Relaxed structures: W2Mo

Films of W2Mo were cut with (001) or (010) faces. Each has the bulk's composition, and bare surfaces. Indices refer to the conventional cell of the ordered crystal (Cmcm). On the cubic axes of the simpler crystal in which Mo and W aren't told apart, (001) is of the type {110} and (010) is of the type {110}. The in-plane lattice was held at the bulk's, and all atoms relaxed.

The (010) surface of W2Mo (Cmcm), 13.3 Å film, relaxed in r2SCAN (VASP):
12
Lattice="4.4738 0 0 0 3.1695 0 0 0 24.1303" pbc="T T F"
Mo 3.355 1.585 6.526
W 1.118 0 6.567
W 3.355 0 8.69
W 1.118 1.585 8.704
Mo 1.118 0 10.948
W 3.355 1.585 10.944
Mo 3.355 0 13.182
W 1.118 1.585 13.186
W 1.118 0 15.44
W 3.355 1.585 15.427
W 3.355 0 17.563
Mo 1.118 1.585 17.605

The (010) surface of W2Mo (Cmcm), 13.3 Å film, relaxed in PBEsol (GPAW):
12
Lattice="4.4468 0 0 0 3.1465 0 0 0 24.1303" pbc="T T F"
W 1.112 0 6.595
Mo 3.335 1.573 6.565
W 3.335 0 8.713
W 1.112 1.573 8.726
Mo 1.112 0 10.956
W 3.335 1.573 10.952
Mo 3.335 0 13.174
W 1.112 1.573 13.178
W 1.112 0 15.417
W 3.335 1.573 15.404
W 3.335 0 17.535
Mo 1.112 1.573 17.566
